Relaxed structures: SrCa2YSe4

One point defect at a time was put into SrCa2YSe4: Y-on-Ca antisite (site 1 of 2); Sr vacancy; Y vacancy. The perfect cell has 32 atoms. Its lattice was held, and the atoms relaxed.

SrCa2YSe4 (P2/m), relaxed in r2SCAN:
{"group": "P2/m", "cell": {"a": 7.284, "b": 4.195, "c": 7.326, "beta": 109.35}, "sites": [["Ca", "1e", 0.5, 0.5, 0], ["Ca", "1g", 0.5, 0, 0.5], ["Se", "2m", 0.2495, 0, 0.7405], ["Se", "2n", 0.2556, 0.5, 0.2631], ["Sr", "1a", 0, 0, 0], ["Y", "1f", 0, 0.5, 0.5]]}

SrCa2YSe4 (P2/m), relaxed in PBEsol:
{"group": "P2/m", "cell": {"a": 7.192, "b": 4.144, "c": 7.238, "beta": 109.33}, "sites": [["Ca", "1e", 0.5, 0.5, 0], ["Ca", "1g", 0.5, 0, 0.5], ["Se", "2m", 0.2494, 0, 0.7404], ["Se", "2n", 0.2557, 0.5, 0.2631], ["Sr", "1a", 0, 0, 0], ["Y", "1f", 0, 0.5, 0.5]]}

A neutral Y-on-Ca antisite (site 1 of 2) in SrCa2YSe4 (P2/m), 32-atom cell, relaxed in r2SCAN:
{"group": "C2/m", "cell": {"a": 14.568, "b": 16.781, "c": 8.447, "beta": 125.09}, "sites": [["Ca", "2b", 0, 0.5, 0], ["Ca", "4g", 0, 0.2495, 0], ["Ca", "8j", 0.2497, 0.1249, 0.499], ["Se", "4i", 0.2469, 0, 0.7372], ["Se", "4i", 0.2491, 0.5, 0.7397], ["Se", "8j", 0.0045, 0.3744, 0.2607], ["Se", "8j", 0.0045, 0.1237, 0.2557], ["Se", "8j", 0.2462, 0.2498, 0.7369], ["Sr", "8j", 0.2497, 0.1247, 0.0003], ["Y", "2a", 0, 0, 0], ["Y", "2c", 0, 0, 0.5], ["Y", "2d", 0, 0.5, 0.5], ["Y", "4h", 0, 0.2467, 0.5]]}

A neutral Y-on-Ca antisite (site 1 of 2) in SrCa2YSe4 (P2/m), 32-atom cell, relaxed in PBEsol:
{"group": "C2/m", "cell": {"a": 14.384, "b": 16.577, "c": 8.346, "beta": 125.08}, "sites": [["Ca", "2b", 0, 0.5, 0], ["Ca", "4g", 0, 0.2496, 0], ["Ca", "8j", 0.2496, 0.1249, 0.4991], ["Se", "4i", 0.2469, 0, 0.7371], ["Se", "4i", 0.2492, 0.5, 0.7399], ["Se", "8j", 0.0045, 0.1236, 0.2557], ["Se", "8j", 0.0046, 0.3743, 0.2609], ["Se", "8j", 0.2464, 0.2498, 0.737], ["Sr", "8j", 0.2497, 0.1248, 0.0001], ["Y", "2a", 0, 0, 0], ["Y", "2c", 0, 0, 0.5], ["Y", "2d", 0, 0.5, 0.5], ["Y", "4h", 0, 0.2469, 0.5]]}

A neutral Sr vacancy in SrCa2YSe4 (P2/m), 32-atom cell, relaxed in r2SCAN:
{"group": "C2/m", "cell": {"a": 14.568, "b": 16.781, "c": 8.447, "beta": 125.09}, "sites": [["Ca", "2c", 0, 0, 0.5], ["Ca", "2d", 0, 0.5, 0.5], ["Ca", "4h", 0, 0.248, 0.5], ["Ca", "8j", 0.2439, 0.1228, 0.9991], ["Se", "4i", 0.2459, 0, 0.7403], ["Se", "4i", 0.2468, 0.5, 0.7393], ["Se", "8j", 0.0047, 0.3744, 0.2628], ["Se", "8j", 0.0059, 0.1241, 0.2653], ["Se", "8j", 0.246, 0.2495, 0.7401], ["Sr", "2b", 0, 0.5, 0], ["Sr", "4g", 0, 0.2461, 0], ["Y", "8j", 0.2452, 0.123, 0.4914]]}

A neutral Sr vacancy in SrCa2YSe4 (P2/m), 32-atom cell, relaxed in PBEsol:
{"group": "C2/m", "cell": {"a": 14.384, "b": 16.577, "c": 8.346, "beta": 125.08}, "sites": [["Ca", "2c", 0, 0, 0.5], ["Ca", "2d", 0, 0.5, 0.5], ["Ca", "4h", 0, 0.2472, 0.5], ["Ca", "8j", 0.2446, 0.123, 0.9994], ["Se", "4i", 0.2459, 0, 0.7403], ["Se", "4i", 0.2481, 0.5, 0.7407], ["Se", "8j", 0.0044, 0.3742, 0.2629], ["Se", "8j", 0.0057, 0.1232, 0.2635], ["Se", "8j", 0.2459, 0.2494, 0.74], ["Sr", "2b", 0, 0.5, 0], ["Sr", "4g", 0, 0.2462, 0], ["Y", "8j", 0.2457, 0.1232, 0.4921]]}

A neutral Y vacancy in SrCa2YSe4 (P2/m), 32-atom cell, relaxed in r2SCAN:
{"group": "C2/m", "cell": {"a": 14.568, "b": 16.781, "c": 8.447, "beta": 125.09}, "sites": [["Ca", "2a", 0, 0, 0], ["Ca", "2b", 0, 0.5, 0], ["Ca", "4g", 0, 0.2478, 0], ["Ca", "8j", 0.2471, 0.3768, 0.5011], ["Se", "4i", 0.2384, 0, 0.2496], ["Se", "4i", 0.2451, 0, 0.7365], ["Se", "8j", 0.0034, 0.1253, 0.2653], ["Se", "8j", 0.0054, 0.368, 0.2509], ["Se", "8j", 0.2437, 0.2493, 0.7352], ["Sr", "8j", 0.2455, 0.3772, 0.9901], ["Y", "2c", 0, 0, 0.5], ["Y", "4h", 0, 0.255, 0.5]]}

A neutral Y vacancy in SrCa2YSe4 (P2/m), 32-atom cell, relaxed in PBEsol:
{"group": "C2/m", "cell": {"a": 14.384, "b": 16.577, "c": 8.346, "beta": 125.08}, "sites": [["Ca", "2a", 0, 0, 0], ["Ca", "2b", 0, 0.5, 0], ["Ca", "4g", 0, 0.2481, 0], ["Ca", "8j", 0.2475, 0.3766, 0.5013], ["Se", "4i", 0.2396, 0, 0.2507], ["Se", "4i", 0.245, 0, 0.7363], ["Se", "8j", 0.0034, 0.1253, 0.265], ["Se", "8j", 0.0054, 0.3687, 0.252], ["Se", "8j", 0.2441, 0.2492, 0.7355], ["Sr", "8j", 0.2458, 0.3771, 0.9906], ["Y", "2c", 0, 0, 0.5], ["Y", "4h", 0, 0.2549, 0.5]]}
